Relaxed structures: BaSrCa2Ti4O12

Biaxial strain was applied to BaSrCa2Ti4O12 in the (001) plane. Positive strain is tensile. The atoms and the rest of the lattice relaxed, so that the only stress is the imposed one.

BaSrCa2Ti4O12 (I4/mmm), +1% biaxial strain in the (001) plane, relaxed in PBE:
{"group": "I4/mmm", "cell": {"a": 5.618, "c": 15.612}, "sites": [["Ba", "2b", 0, 0, 0.5], ["Ca", "4e", 0, 0, 0.245], ["O", "4c", 0, 0.5, 0], ["O", "4d", 0, 0.5, 0.25], ["O", "16m", 0.2471, 0.2471, 0.1297], ["Sr", "2a", 0, 0, 0], ["Ti", "8g", 0, 0.5, 0.1277]]}

BaSrCa2Ti4O12 (I4/mmm), +2% biaxial strain in the (001) plane, relaxed in PBE:
{"group": "I4/mmm", "cell": {"a": 5.674, "c": 15.524}, "sites": [["Ba", "2b", 0, 0, 0.5], ["Ca", "4e", 0, 0, 0.2441], ["O", "4c", 0, 0.5, 0], ["O", "4d", 0, 0.5, 0.25], ["O", "16m", 0.2468, 0.2468, 0.1296], ["Sr", "2a", 0, 0, 0], ["Ti", "8g", 0, 0.5, 0.1276]]}

BaSrCa2Ti4O12 (I4/mmm), +3% biaxial strain in the (001) plane, relaxed in PBE:
{"group": "I4/mmm", "cell": {"a": 5.729, "c": 15.443}, "sites": [["Ba", "2b", 0, 0, 0.5], ["Ca", "4e", 0, 0, 0.2431], ["O", "4c", 0, 0.5, 0], ["O", "4d", 0, 0.5, 0.25], ["O", "16m", 0.2465, 0.2465, 0.1295], ["Sr", "2a", 0, 0, 0], ["Ti", "8g", 0, 0.5, 0.1275]]}

BaSrCa2Ti4O12 (I4/mmm), +3% biaxial strain in the (001) plane, other dimensions held, relaxed in PBE:
{"group": "I4/mmm", "cell": {"a": 5.729, "c": 15.708}, "sites": [["Ba", "2b", 0, 0, 0.5], ["Ca", "4e", 0, 0, 0.2413], ["O", "4c", 0, 0.5, 0], ["O", "4d", 0, 0.5, 0.25], ["O", "16m", 0.2462, 0.2462, 0.1295], ["Sr", "2a", 0, 0, 0], ["Ti", "8g", 0, 0.5, 0.1278]]}
